Computed properties of HfSnGeSiS8 (P2)

HfSnGeSiS8 was built from Zr2GeSiO8 (I-4; itself made from ZrSiO4 by substitution) by replacing Zr by Sn, then making a 2 + 2 superlattice of Sn and Hf (001) planes, then replacing O by S.

VASP relaxed the cell in PBEsol, with PBE PAW potentials (Si, S, Ge_d, Sn_d, Hf_pv), a 520 eV cutoff, Gaussian smearing of 0.1 eV. A copy was also relaxed with the machine-learned potential MACE-MPA-0.

Computing times, on virtual CPUs of a shared server
Method | k-points | One run
PBEsol (VASP) | 5×5×2 | 3.3 min on 12 CPUs
MACE-MPA-0 | n/a | under 1 s on 1 CPU
One run is the wall time to compute the 24-atom cell from scratch, at fixed geometry with those k-points, plus any analysis of its bands, orbitals and charges, which differs between methods.

The formation energy's elemental references include the S8 molecule.

Monoclinic, P2 (No. 3), with a = 5.753 Å, b = 14.102 Å, c = 5.774 Å, β = 91.9°
S 2e (0.680, 0.1589, 0.281), 2e (0.203, 0.6748, 0.769), 2e (0.243, 0.4005, 0.679), 2e (0.741, 0.9312, 0.189), 2e (0.180, 0.0891, 0.265), 2e (0.311, 0.5712, 0.246), 2e (0.228, 0.3221, 0.191), 2e (0.264, 0.8522, 0.316)
Si 1a (0, 0.0075, 0), 1d (1/2, 0.4849, 1/2)
Ge 1c (1/2, 0.2422, 0), 1b (0, 0.7607, 1/2)
Hf 1d (1/2, 0.0068, 1/2), 1b (0, 0.2434, 1/2)
Sn 1a (0, 0.4795, 0), 1c (1/2, 0.7752, 0)

Hf has 8 S at 2.50 to 2.80 Å; Si has 4 S at 2.15 to 2.19 Å; Sn has 8 S at 2.55 to 3.40 Å.

Formation energy (eV/atom): PBEsol gives −0.571, MACE-MPA-0 gives −0.516
Volume per atom (Å³): PBEsol gives 19.51, MACE-MPA-0 gives 21.14
Bulk modulus (GPa): MACE-MPA-0 gives 30

It has no band gap in PBEsol.

At 0 K, MACE-MPA-0 finds no imaginary vibration at the zone centre.